Relaxed structures: Ca2Al2O5

In Ca2Al2O5, one Al atom in 8 (4-fold site) was replaced by W or Re. All runs used one cell of 36 atoms, in which the atoms and the lattice relaxed.

W substituting for Al (4-fold site) in Ca2Al2O5 (Ima2), 1 in 8, spin-polarized, relaxed in HSE06:
36
Lattice="0 5.2765 5.2508 0 5.3519 -5.3287 -7.377 -2.6759 2.6644" pbc="T T T"
O -2.088 5.036 -2.809
Ca -5.723 2.716 -2.659
Ca -1.654 2.716 -2.659
Al -0.084 5.331 -2.724
O -0.138 6.657 -1.433
O -3.688 5.993 -0.786
O -3.688 0.398 -0.333
O -2.083 8.266 -0.297
O -5.269 2.882 -0.108
O -2.108 2.883 -0.108
Ca -5.789 5.201 -0.084
Ca -1.588 5.201 -0.084
Al -0.083 8.003 -0.126
Al -3.688 7.587 -0.016
Al -3.688 2.202 0.211
O -0.142 6.672 1.202
O -7.28 1.344 1.285
O -0.097 1.344 1.285
O -3.688 7.094 1.67
O -3.688 1.935 1.984
O -5.289 -0.316 2.52
Al -7.293 -0.021 2.604
Ca -5.792 2.82 2.569
Ca -1.585 2.82 2.569
O -5.5 5.24 2.583
O -1.877 5.24 2.583
Al -3.688 0.36 2.799
W -3.688 5.659 3.039
O -7.239 1.305 3.895
O -7.332 6.631 3.884
O -0.045 6.631 3.884
O -5.294 2.915 5.032
Al -7.294 2.651 5.203
Ca -5.923 5.188 5.267
Ca -1.454 5.188 5.267
O -7.235 1.32 6.531

W substituting for Al (4-fold site) in Ca2Al2O5 (Ima2), 1 in 8, spin-polarized, relaxed in PBEsol:
36
Lattice="0 5.2802 5.2429 0 5.3436 -5.3085 -7.3512 -2.6718 2.6542" pbc="T T T"
O -2.071 5.023 -2.804
Al -0.051 5.33 -2.711
Ca -5.698 2.719 -2.639
Ca -1.653 2.719 -2.639
O -0.138 6.657 -1.416
O -3.676 5.992 -0.785
O -3.676 0.337 -0.307
O -2.064 8.273 -0.288
O -5.286 2.897 -0.09
O -2.066 2.897 -0.09
Ca -5.77 5.21 -0.09
Ca -1.581 5.21 -0.09
Al -0.09 7.999 -0.113
Al -3.676 7.597 -0.019
Al -3.676 2.202 0.154
O -7.188 6.669 1.212
O -0.163 6.669 1.212
O -7.251 1.35 1.286
O -0.101 1.35 1.286
O -3.676 7.078 1.675
O -3.676 1.95 1.955
O -5.281 -0.321 2.505
Al -7.3 -0.013 2.597
Ca -5.769 2.812 2.555
Ca -1.582 2.812 2.555
O -5.469 5.212 2.609
O -1.882 5.212 2.609
Al -3.676 0.363 2.769
W -3.676 5.687 3.061
O -7.213 1.313 3.892
O -7.289 6.632 3.879
O -0.062 6.632 3.879
O -5.287 2.93 5.02
Al -7.261 2.656 5.195
Ca -5.91 5.192 5.262
Ca -1.441 5.192 5.262

W substituting for Al (4-fold site) in Ca2Al2O5 (Ima2), 1 in 8, spin-polarized, relaxed in r2SCAN:
36
Lattice="0 5.272 5.2477 0 5.3447 -5.3228 -7.3849 -2.6724 2.6614" pbc="T T T"
O -2.087 5.032 -2.805
Ca -5.727 2.707 -2.65
Ca -1.658 2.707 -2.65
Al -0.088 5.326 -2.721
O -0.14 6.651 -1.429
O -3.692 5.987 -0.786
O -3.692 0.373 -0.325
O -2.082 8.259 -0.294
O -5.283 2.874 -0.1
O -2.102 2.874 -0.1
Ca -5.793 5.199 -0.08
Ca -1.592 5.199 -0.08
Al -0.091 7.996 -0.123
Al -3.692 7.585 -0.021
Al -3.692 2.195 0.198
O -0.147 6.665 1.204
O -7.292 1.345 1.285
O -0.093 1.345 1.285
O -3.692 7.08 1.665
O -3.692 1.933 1.976
O -5.298 -0.313 2.518
Al -7.297 -0.019 2.602
Ca -5.796 2.815 2.558
Ca -1.589 2.815 2.558
O -5.512 5.234 2.593
O -1.873 5.234 2.593
Al -3.692 0.357 2.792
W -3.692 5.658 3.039
O -7.245 1.307 3.894
O -7.342 6.627 3.881
O -0.043 6.627 3.881
O -5.303 2.914 5.029
Al -7.294 2.651 5.2
Ca -5.933 5.194 5.256
Ca -1.452 5.194 5.256
O -7.238 1.321 6.527

W substituting for Al (4-fold site) in Ca2Al2O5 (Ima2), 1 in 8, spin-polarized, relaxed in r2SCAN+rVV10:
36
Lattice="0 5.2579 5.2338 0 5.3258 -5.3042 -7.372 -2.6629 2.6521" pbc="T T T"
O -2.082 5.015 -2.801
Al -0.078 5.31 -2.711
Ca -5.717 2.699 -2.646
Ca -1.655 2.699 -2.646
O -0.141 6.632 -1.422
O -3.686 5.964 -0.78
O -3.686 0.365 -0.312
O -2.077 8.234 -0.289
O -5.28 2.864 -0.098
O -2.091 2.864 -0.098
Ca -5.783 5.189 -0.078
Ca -1.589 5.189 -0.078
Al -0.09 7.971 -0.12
Al -3.686 7.563 -0.018
Al -3.686 2.19 0.197
O -0.149 6.646 1.204
O -7.279 1.343 1.282
O -0.093 1.343 1.282
O -3.686 7.055 1.666
O -3.686 1.934 1.975
O -5.29 -0.311 2.503
Al -7.294 -0.016 2.593
Ca -5.785 2.805 2.553
Ca -1.587 2.805 2.553
O -5.502 5.214 2.586
O -1.87 5.214 2.586
Al -3.686 0.354 2.779
W -3.686 5.635 3.04
O -7.23 1.306 3.882
O -7.324 6.608 3.872
O -0.047 6.608 3.872
O -5.295 2.908 5.016
Al -7.282 2.645 5.184
Ca -5.922 5.183 5.246
Ca -1.45 5.183 5.246
O -7.223 1.32 6.508

Re substituting for Al (4-fold site) in Ca2Al2O5 (Ima2), 1 in 8, spin-polarized, relaxed in HSE06:
36
Lattice="0 5.2503 5.2389 0 5.3545 -5.3467 -7.3803 -2.6773 2.6733" pbc="T T T"
O -2.079 5.055 -2.794
Ca -5.73 2.717 -2.667
Ca -1.65 2.717 -2.667
Al -0.098 5.323 -2.748
O -0.089 6.647 -1.454
O -3.69 5.979 -0.8
O -2.071 8.233 -0.36
O -3.69 0.346 -0.265
O -5.257 2.841 -0.154
O -2.123 2.841 -0.154
Ca -5.775 5.178 -0.117
Ca -1.605 5.178 -0.117
Al -3.69 7.583 -0.054
Al -0.113 7.985 -0.149
Al -3.69 2.146 0.213
O -7.218 6.644 1.177
O -0.162 6.644 1.177
O -7.282 1.336 1.279
O -0.099 1.336 1.279
O -3.69 7.128 1.635
O -3.69 1.95 1.999
O -5.301 -0.3 2.553
Al -7.283 -0.031 2.599
Ca -5.806 2.802 2.566
Ca -1.574 2.802 2.566
O -5.496 5.283 2.659
O -1.885 5.283 2.659
Al -3.69 0.363 2.8
Re -3.69 5.626 3.01
O -7.291 1.293 3.893
O -7.374 6.602 3.862
O -0.007 6.602 3.862
O -5.309 2.878 4.987
Al -7.267 2.63 5.197
Ca -5.911 5.17 5.225
Ca -1.47 5.17 5.225

Re substituting for Al (4-fold site) in Ca2Al2O5 (Ima2), 1 in 8, spin-polarized, relaxed in PBEsol:
36
Lattice="0 5.2487 5.2386 0 5.338 -5.3315 -7.3559 -2.669 2.6658" pbc="T T T"
O -2.061 5.024 -2.784
Ca -5.703 2.701 -2.654
Ca -1.653 2.701 -2.654
Al -0.069 5.314 -2.735
O -0.085 6.639 -1.437
O -3.678 5.966 -0.8
O -2.055 8.231 -0.35
O -3.678 0.298 -0.254
O -5.27 2.843 -0.15
O -2.086 2.843 -0.15
Ca -5.759 5.178 -0.124
Ca -1.597 5.178 -0.124
Al -3.678 7.579 -0.055
Al -0.116 7.975 -0.137
Al -3.678 2.145 0.172
O -7.183 6.637 1.188
O -0.173 6.637 1.188
O -7.247 1.342 1.285
O -0.109 1.342 1.285
O -3.678 7.085 1.636
O -3.678 1.947 1.972
O -5.294 -0.314 2.548
Al -7.287 -0.024 2.597
Ca -5.776 2.805 2.565
Ca -1.58 2.805 2.565
O -5.482 5.279 2.688
O -1.874 5.279 2.688
Al -3.678 0.354 2.778
Re -3.678 5.638 3.038
O -7.271 1.301 3.895
O -7.339 6.596 3.866
O -0.017 6.596 3.866
O -5.301 2.893 4.981
Al -7.24 2.637 5.195
Ca -5.901 5.172 5.233
Ca -1.455 5.172 5.233

Re substituting for Al (4-fold site) in Ca2Al2O5 (Ima2), 1 in 8, spin-polarized, relaxed in r2SCAN:
36
Lattice="0 5.245 5.2382 0 5.3467 -5.3437 -7.3855 -2.6734 2.6718" pbc="T T T"
O -2.077 5.045 -2.796
Ca -5.729 2.704 -2.665
Ca -1.656 2.704 -2.665
Al -0.098 5.318 -2.744
O -0.094 6.642 -1.45
O -3.693 5.973 -0.805
O -2.07 8.225 -0.352
O -3.693 0.328 -0.262
O -5.268 2.832 -0.15
O -2.117 2.832 -0.15
Ca -5.777 5.178 -0.109
Ca -1.609 5.178 -0.109
Al -3.693 7.578 -0.058
Al -0.118 7.978 -0.148
Al -3.693 2.144 0.206
O -7.227 6.64 1.179
O -0.158 6.64 1.179
O -7.289 1.338 1.281
O -0.097 1.338 1.281
O -3.693 7.104 1.629
O -3.693 1.938 1.99
O -5.308 -0.302 2.548
Al -7.287 -0.029 2.6
Ca -5.803 2.802 2.561
Ca -1.583 2.802 2.561
O -5.507 5.283 2.656
O -1.878 5.283 2.656
Al -3.693 0.355 2.795
Re -3.693 5.613 3.018
O -7.291 1.295 3.894
O -7.376 6.596 3.862
O -0.009 6.596 3.862
O -5.315 2.879 4.992
Al -7.267 2.631 5.196
Ca -5.92 5.174 5.226
Ca -1.466 5.174 5.226

Re substituting for Al (4-fold site) in Ca2Al2O5 (Ima2), 1 in 8, spin-polarized, relaxed in r2SCAN+rVV10:
36
Lattice="0 5.2278 5.2219 0 5.3271 -5.3249 -7.3748 -2.6635 2.6624" pbc="T T T"
O -2.073 5.027 -2.793
Ca -5.72 2.694 -2.657
Ca -1.655 2.694 -2.657
Al -0.094 5.3 -2.734
O -0.097 6.619 -1.443
O -3.687 5.949 -0.801
O -3.687 0.317 -0.254
O -2.065 8.199 -0.347
O -5.265 2.822 -0.149
O -2.11 2.822 -0.149
Ca -5.766 5.164 -0.103
Ca -1.608 5.164 -0.103
Al -3.687 7.556 -0.058
Al -0.118 7.951 -0.146
Al -3.687 2.138 0.203
O -7.215 6.618 1.177
O -0.16 6.618 1.177
O -7.28 1.335 1.278
O -0.095 1.335 1.278
O -3.687 7.076 1.626
O -3.687 1.94 1.987
O -5.302 -0.3 2.531
Al -7.28 -0.027 2.591
Ca -5.794 2.791 2.553
Ca -1.581 2.791 2.553
O -5.5 5.259 2.644
O -1.875 5.259 2.644
Al -3.687 0.351 2.78
Re -3.687 5.586 3.012
O -7.277 1.292 3.881
O -7.36 6.574 3.85
O -0.015 6.574 3.85
O -5.31 2.872 4.978
Al -7.257 2.624 5.179
Ca -5.913 5.161 5.211
Ca -1.462 5.161 5.211
